Crystal record: Cs3RbPd2Se4 (Cm)

This crystal was derived from Rb2PdSe2 (Immm) by replacing 75% of the Rb by Cs in an ordered pattern.

We optimised the atoms and lattice with plane-wave HSE06, keeping the symmetry. For comparison we relaxed it with r2SCAN, the machine-learned potential SevenNet-l3i5+D3(BJ) and PBEsol.

Computing times, on virtual CPUs of a shared AMD EPYC server
Method | k-points | One run
HSE06 | 3×3×2 | 82 s on 2 CPUs
PBEsol | 5×5×4 | 1.9 min on 1 CPU
r2SCAN | 5×5×4 | 3.1 min on 1 CPU
SevenNet-l3i5+D3(BJ) | n/a | under 1 s on 1 CPU
PBEsol+DMFT (w2dynamics) | 6×6×6 | not given
One run is the wall time to compute the 10-atom cell from scratch, at fixed geometry with those k-points, plus any analysis of its bands, orbitals and charges, which differs between methods. Semilocal runs correct the energies, forces and stresses of HSE06 for a coarse k-mesh, and a single run's time leaves them out. DMFT's k-points and times are for primitive cells, which can have fewer atoms, and one run covers its bands and all the iterations of its loop.

The HSE06 k-mesh is coarse, which can put its gap about 0.05 eV off.

The crystal is monoclinic, Cm (No. 8), with a = 11.294 Å, b = 7.867 Å, c = 7.688 Å, β = 109.9°. Its sites are Se 4b (0.4952, 0.297, 0.997), 4b (0.0037, 0.204, 0.503); Cs 2a (0.3060, 0, 0.154), 2a (0.3104, 0, 0.655), 2a (0.6931, 0, 0.345); Rb 2a (0.6936, 0, 0.846); Pd 2a (0.9986, 0, 0.750), 2a (0.0005, 0, 0.251).

Property | Method and value
Band gap (eV) | HSE06 gives 1.84, r2SCAN gives 1.07, PBEsol gives 0.80
Formation energy (eV/atom) | HSE06 gives −1.037, r2SCAN gives −1.056, SevenNet-l3i5+D3(BJ) gives −0.906, PBEsol gives −0.906
Volume per atom (Å³) | HSE06 gives 32.12, r2SCAN gives 31.99, SevenNet-l3i5+D3(BJ) gives 31.42, PBEsol gives 30.57
Mean static permittivity | PBEsol gives 10.4
Bulk modulus (GPa) | HSE06 gives 27, r2SCAN gives 29, SevenNet-l3i5+D3(BJ) gives 28, PBEsol gives 29
Harmonic-mean electron mass (m_e) | r2SCAN gives 0.995, PBEsol gives 0.878
Harmonic-mean hole mass (m_e) | r2SCAN gives 1.26, PBEsol gives 1.06

In HSE06 the gap is indirect. Dynamical mean-field theory (PBEsol+DMFT in w2dynamics; U = 5.1 eV and J = 0.7 eV on Pd d; a static U of 3 eV on Se p) describes the paramagnet at 600 K. Such results depend on U and J, and a gap is typically 0.6 eV off. The paramagnet is an insulator, whose states are 28% Pd d just below the gap and 29% just above. It has a gap of about 1.3 eV and no large unscreened d moment.

At 0 K, PBEsol finds no imaginary vibration at the zone centre. Its HSE06 energy of mixing from Rb2PdSe2 and Cs2PdSe2 in the Immm structure is +4 meV/atom.